Relaxed structures: TiNi3

Films of TiNi3 with (0001) faces were cut to different thicknesses. Each has the bulk's composition, and bare surfaces. The in-plane lattice was held at the bulk's, and all atoms relaxed.

The (0001) surface of TiNi3 (P63/mmc), 6.2 Å film, relaxed in r2SCAN (VASP):
12
Lattice="5.0562 0 0 -2.5281 4.3788 0 0 0 17.1031" pbc="T T F"
Ni -1.246 2.2 6.528
Ni 1.246 2.2 6.528
Ni 0 4.358 6.528
Ti 0 0 6.574
Ni 1.295 0.748 8.552
Ni 3.761 0.748 8.552
Ti 0 2.919 8.552
Ni 2.528 2.883 8.552
Ti 0 0 10.529
Ni -1.246 2.2 10.575
Ni 1.246 2.2 10.575
Ni 0 4.358 10.575

The (0001) surface of TiNi3 (P63/mmc), 10.3 Å film, relaxed in r2SCAN (VASP):
20
Lattice="5.0562 0 0 -2.5281 4.3788 0 0 0 21.2063" pbc="T T F"
Ni -1.247 2.199 6.517
Ni 1.247 2.199 6.517
Ni 0 4.359 6.517
Ti 0 0 6.581
Ti 0 2.919 8.48
Ni 1.303 0.752 8.56
Ni 3.753 0.752 8.56
Ni 2.528 2.874 8.56
Ti 0 0 10.603
Ni 2.528 0 10.603
Ni -1.264 2.189 10.603
Ni 1.264 2.189 10.603
Ni 0 1.504 12.646
Ni -1.225 3.627 12.646
Ni 1.225 3.627 12.646
Ti 2.528 1.46 12.727
Ti 0 0 14.625
Ni 2.528 0.02 14.689
Ni 1.281 2.179 14.689
Ni 3.775 2.179 14.689

The (0001) surface of TiNi3 (P63/mmc), 14.4 Å film, relaxed in r2SCAN (VASP):
28
Lattice="5.0562 0 0 -2.5281 4.3788 0 0 0 25.3094" pbc="T T F"
Ni -1.249 2.198 6.502
Ni 1.249 2.198 6.502
Ni 0 4.361 6.502
Ti 0 0 6.571
Ti 0 2.919 8.448
Ni 1.301 0.751 8.551
Ni 3.755 0.751 8.551
Ni 2.528 2.877 8.551
Ti 0 0 10.598
Ni -1.263 2.19 10.597
Ni 1.263 2.19 10.597
Ni 0 4.377 10.597
Ni 0 1.509 12.655
Ti 2.528 1.46 12.655
Ni -1.221 3.624 12.655
Ni 1.221 3.624 12.655
Ti 0 0 14.712
Ni -1.263 2.19 14.713
Ni 1.263 2.19 14.713
Ni 0 4.377 14.713
Ni 1.301 0.751 16.758
Ni 3.755 0.751 16.758
Ni 2.528 2.877 16.758
Ti 0 2.919 16.862
Ti 0 0 18.738
Ni -1.249 2.198 18.808
Ni 1.249 2.198 18.808
Ni 0 4.361 18.808

The (0001) surface of TiNi3 (P63/mmc), 18.5 Å film, relaxed in r2SCAN (VASP):
36
Lattice="5.0562 0 0 -2.5281 4.3788 0 0 0 29.4126" pbc="T T F"
Ni -1.25 2.198 6.494
Ni 1.25 2.198 6.494
Ni 0 4.362 6.494
Ti 0 0 6.567
Ti 0 2.919 8.435
Ni 1.301 0.751 8.547
Ni 3.755 0.751 8.547
Ni 2.528 2.876 8.547
Ti 0 0 10.59
Ni -1.262 2.191 10.594
Ni 1.262 2.191 10.594
Ni 0 4.376 10.594
Ti 2.528 1.46 12.631
Ni 0 1.509 12.653
Ni -1.221 3.624 12.653
Ni 1.221 3.624 12.653
Ti 0 0 14.706
Ni 2.528 0 14.706
Ni -1.264 2.189 14.706
Ni 1.264 2.189 14.706
Ni 1.307 0.755 16.759
Ni 3.749 0.755 16.759
Ti 0 2.919 16.781
Ni 2.528 2.87 16.759
Ti 0 0 18.823
Ni 2.528 0.003 18.819
Ni 1.266 2.188 18.819
Ni 3.79 2.188 18.819
Ni 0 1.503 20.866
Ni -1.227 3.627 20.866
Ni 1.227 3.627 20.866
Ti 2.528 1.46 20.977
Ti 0 0 22.846
Ni 2.528 0.017 22.918
Ni 1.279 2.181 22.918
Ni 3.778 2.181 22.918
